Relaxed structures: VTi2SiC4

A uniaxial stress strained VTi2SiC4 along [11-20]. Positive strain is tensile. Indices refer to the conventional cell of the ordered crystal (P3m1). The atoms and the rest of the lattice relaxed, so that the only stress is the imposed one.

VTi2SiC4 (P3m1), relaxed in HSE12s:
{"group": "P3m1", "cell": {"a": 3.193, "c": 10.615}, "sites": [["C", "1a", 0, 0, 0.7467], ["C", "1b", "1/3", "2/3", 0.5151], ["C", "1b", "1/3", "2/3", 0.9847], ["C", "1c", "2/3", "1/3", 0.2537], ["Si", "1b", "1/3", "2/3", 0.6918], ["Ti", "1b", "1/3", "2/3", 0.1845], ["Ti", "1c", "2/3", "1/3", 0.4433], ["V", "1a", 0, 0, 0.9323]]}

VTi2SiC4 (P3m1), -0.5% uniaxial strain along [11-20], relaxed in r2SCAN:
{"group": "Cm", "cell": {"a": 5.572, "b": 3.196, "c": 10.704, "beta": 90.04}, "sites": [["C", "2a", 0.1664, 0.5, 0.0144], ["C", "2a", 0.1671, 0.5, 0.4845], ["C", "2a", 0.3342, 0, 0.7459], ["C", "2a", 0.4991, 0.5, 0.2539], ["Si", "2a", 0.1662, 0.5, 0.309], ["Ti", "2a", 0.1668, 0.5, 0.8157], ["Ti", "2a", 0.3345, 0, 0.5569], ["V", "2a", 0.499, 0.5, 0.0678]]}

VTi2SiC4 (P3m1), -0.5% uniaxial strain along [11-20], relaxed in PBEsol:
{"group": "Cm", "cell": {"a": 5.543, "b": 3.179, "c": 10.65, "beta": 90.05}, "sites": [["C", "2a", 0.1663, 0.5, 0.0146], ["C", "2a", 0.1672, 0.5, 0.4847], ["C", "2a", 0.3343, 0, 0.7464], ["C", "2a", 0.4988, 0.5, 0.2526], ["Si", "2a", 0.1662, 0.5, 0.3082], ["Ti", "2a", 0.1669, 0.5, 0.8165], ["Ti", "2a", 0.3347, 0, 0.5578], ["V", "2a", 0.4989, 0.5, 0.0672]]}

VTi2SiC4 (P3m1), -0.5% uniaxial strain along [11-20], relaxed in HSE06:
{"group": "Cm", "cell": {"a": 5.548, "b": 3.182, "c": 10.657, "beta": 90.0}, "sites": [["C", "2a", 0.1663, 0.5, 0.015], ["C", "2a", 0.1673, 0.5, 0.4848], ["C", "2a", 0.334, 0, 0.7462], ["C", "2a", 0.4992, 0.5, 0.2532], ["Si", "2a", 0.1663, 0.5, 0.3083], ["Ti", "2a", 0.1666, 0.5, 0.8158], ["Ti", "2a", 0.3346, 0, 0.557], ["V", "2a", 0.499, 0.5, 0.0677]]}

VTi2SiC4 (P3m1), -0.5% uniaxial strain along [11-20], relaxed in HSE12s:
{"group": "Cm", "cell": {"a": 5.539, "b": 3.176, "c": 10.629, "beta": 90.0}, "sites": [["C", "2a", 0.1663, 0.5, 0.9847], ["C", "2a", 0.1673, 0.5, 0.5153], ["C", "2a", 0.334, 0, 0.2538], ["C", "2a", 0.4993, 0.5, 0.7467], ["Si", "2a", 0.1664, 0.5, 0.6918], ["Ti", "2a", 0.1666, 0.5, 0.1844], ["Ti", "2a", 0.3346, 0, 0.4432], ["V", "2a", 0.499, 0.5, 0.9321]]}

VTi2SiC4 (P3m1), -1% uniaxial strain along [11-20], relaxed in r2SCAN:
{"group": "Cm", "cell": {"a": 5.58, "b": 3.18, "c": 10.718, "beta": 90.07}, "sites": [["C", "2a", 0.1662, 0.5, 0.0143], ["C", "2a", 0.1676, 0.5, 0.4842], ["C", "2a", 0.335, 0, 0.7457], ["C", "2a", 0.4981, 0.5, 0.2539], ["Si", "2a", 0.1658, 0.5, 0.309], ["Ti", "2a", 0.1669, 0.5, 0.8159], ["Ti", "2a", 0.3357, 0, 0.5569], ["V", "2a", 0.4981, 0.5, 0.068]]}

VTi2SiC4 (P3m1), -1% uniaxial strain along [11-20], relaxed in PBEsol:
{"group": "Cm", "cell": {"a": 5.552, "b": 3.163, "c": 10.665, "beta": 90.09}, "sites": [["C", "2a", 0.166, 0.5, 0.0145], ["C", "2a", 0.1678, 0.5, 0.4845], ["C", "2a", 0.3352, 0, 0.7462], ["C", "2a", 0.4978, 0.5, 0.2526], ["Si", "2a", 0.1657, 0.5, 0.3083], ["Ti", "2a", 0.167, 0.5, 0.8167], ["Ti", "2a", 0.336, 0, 0.5578], ["V", "2a", 0.4978, 0.5, 0.0674]]}

VTi2SiC4 (P3m1), -1% uniaxial strain along [11-20], relaxed in HSE06:
{"group": "Cm", "cell": {"a": 5.557, "b": 3.166, "c": 10.671, "beta": 90.01}, "sites": [["C", "2a", 0.166, 0.5, 0.0149], ["C", "2a", 0.1679, 0.5, 0.4846], ["C", "2a", 0.3346, 0, 0.7461], ["C", "2a", 0.4985, 0.5, 0.2532], ["Si", "2a", 0.1661, 0.5, 0.3083], ["Ti", "2a", 0.1664, 0.5, 0.8159], ["Ti", "2a", 0.3358, 0, 0.5571], ["V", "2a", 0.498, 0.5, 0.0679]]}

VTi2SiC4 (P3m1), -1% uniaxial strain along [11-20], relaxed in HSE12s:
{"group": "Cm", "cell": {"a": 5.547, "b": 3.16, "c": 10.642, "beta": 90.0}, "sites": [["C", "2a", 0.166, 0.5, 0.9848], ["C", "2a", 0.1679, 0.5, 0.5155], ["C", "2a", 0.3345, 0, 0.2539], ["C", "2a", 0.4986, 0.5, 0.7467], ["Si", "2a", 0.1661, 0.5, 0.6918], ["Ti", "2a", 0.1664, 0.5, 0.1842], ["Ti", "2a", 0.3358, 0, 0.4432], ["V", "2a", 0.4981, 0.5, 0.9319]]}

VTi2SiC4 (P3m1), -1.5% uniaxial strain along [11-20], relaxed in r2SCAN:
{"group": "Cm", "cell": {"a": 5.589, "b": 3.164, "c": 10.731, "beta": 90.1}, "sites": [["C", "2a", 0.166, 0.5, 0.0142], ["C", "2a", 0.1681, 0.5, 0.484], ["C", "2a", 0.3357, 0, 0.7456], ["C", "2a", 0.4972, 0.5, 0.2539], ["Si", "2a", 0.1654, 0.5, 0.309], ["Ti", "2a", 0.167, 0.5, 0.8161], ["Ti", "2a", 0.3369, 0, 0.557], ["V", "2a", 0.4972, 0.5, 0.0682]]}

VTi2SiC4 (P3m1), -1.5% uniaxial strain along [11-20], relaxed in PBEsol:
{"group": "Cm", "cell": {"a": 5.56, "b": 3.147, "c": 10.679, "beta": 90.12}, "sites": [["C", "2a", 0.1658, 0.5, 0.0143], ["C", "2a", 0.1683, 0.5, 0.4842], ["C", "2a", 0.3359, 0, 0.7461], ["C", "2a", 0.4968, 0.5, 0.2526], ["Si", "2a", 0.1653, 0.5, 0.3083], ["Ti", "2a", 0.167, 0.5, 0.8169], ["Ti", "2a", 0.3372, 0, 0.5579], ["V", "2a", 0.4969, 0.5, 0.0676]]}

VTi2SiC4 (P3m1), -1.5% uniaxial strain along [11-20], relaxed in HSE06:
{"group": "Cm", "cell": {"a": 5.565, "b": 3.15, "c": 10.684, "beta": 90.01}, "sites": [["C", "2a", 0.1657, 0.5, 0.0148], ["C", "2a", 0.1686, 0.5, 0.4844], ["C", "2a", 0.3352, 0, 0.746], ["C", "2a", 0.4978, 0.5, 0.2532], ["Si", "2a", 0.1658, 0.5, 0.3083], ["Ti", "2a", 0.1663, 0.5, 0.8161], ["Ti", "2a", 0.337, 0, 0.5571], ["V", "2a", 0.4971, 0.5, 0.0681]]}

VTi2SiC4 (P3m1), -1.5% uniaxial strain along [11-20], relaxed in HSE12s:
{"group": "Cm", "cell": {"a": 5.556, "b": 3.144, "c": 10.655, "beta": 90.01}, "sites": [["C", "2a", 0.1657, 0.5, 0.9849], ["C", "2a", 0.1685, 0.5, 0.5157], ["C", "2a", 0.335, 0, 0.254], ["C", "2a", 0.4979, 0.5, 0.7467], ["Si", "2a", 0.1659, 0.5, 0.6917], ["Ti", "2a", 0.1662, 0.5, 0.1841], ["Ti", "2a", 0.3369, 0, 0.4431], ["V", "2a", 0.4972, 0.5, 0.9317]]}

VTi2SiC4 (P3m1), -1.5% uniaxial strain along [11-20], other dimensions held, relaxed in r2SCAN:
{"group": "Cm", "cell": {"a": 5.563, "b": 3.164, "c": 10.69, "beta": 90.0}, "sites": [["C", "2a", 0.1663, 0.5, 0.0142], ["C", "2a", 0.1677, 0.5, 0.484], ["C", "2a", 0.3352, 0, 0.7457], ["C", "2a", 0.4979, 0.5, 0.2539], ["Si", "2a", 0.1656, 0.5, 0.3089], ["Ti", "2a", 0.1668, 0.5, 0.8161], ["Ti", "2a", 0.3359, 0, 0.557], ["V", "2a", 0.4979, 0.5, 0.0681]]}

VTi2SiC4 (P3m1), -1.5% uniaxial strain along [11-20], other dimensions held, relaxed in PBEsol:
{"group": "Cm", "cell": {"a": 5.534, "b": 3.147, "c": 10.636, "beta": 90.0}, "sites": [["C", "2a", 0.1663, 0.5, 0.0143], ["C", "2a", 0.1678, 0.5, 0.4843], ["C", "2a", 0.3354, 0, 0.7462], ["C", "2a", 0.4976, 0.5, 0.2527], ["Si", "2a", 0.1656, 0.5, 0.3082], ["Ti", "2a", 0.1668, 0.5, 0.817], ["Ti", "2a", 0.3361, 0, 0.5579], ["V", "2a", 0.4977, 0.5, 0.0675]]}

VTi2SiC4 (P3m1), -1.5% uniaxial strain along [11-20], other dimensions held, relaxed in HSE06:
{"group": "Cm", "cell": {"a": 5.539, "b": 3.15, "c": 10.644, "beta": 90.0}, "sites": [["C", "2a", 0.1659, 0.5, 0.0148], ["C", "2a", 0.1681, 0.5, 0.4844], ["C", "2a", 0.3348, 0, 0.746], ["C", "2a", 0.4982, 0.5, 0.2532], ["Si", "2a", 0.166, 0.5, 0.3082], ["Ti", "2a", 0.1664, 0.5, 0.8162], ["Ti", "2a", 0.3362, 0, 0.5572], ["V", "2a", 0.4977, 0.5, 0.068]]}

VTi2SiC4 (P3m1), -1.5% uniaxial strain along [11-20], other dimensions held, relaxed in HSE12s:
{"group": "Cm", "cell": {"a": 5.529, "b": 3.144, "c": 10.616, "beta": 90.0}, "sites": [["C", "2a", 0.1659, 0.5, 0.0151], ["C", "2a", 0.1681, 0.5, 0.4843], ["C", "2a", 0.3347, 0, 0.746], ["C", "2a", 0.4983, 0.5, 0.2533], ["Si", "2a", 0.166, 0.5, 0.3081], ["Ti", "2a", 0.1664, 0.5, 0.816], ["Ti", "2a", 0.3362, 0, 0.5569], ["V", "2a", 0.4977, 0.5, 0.0682]]}
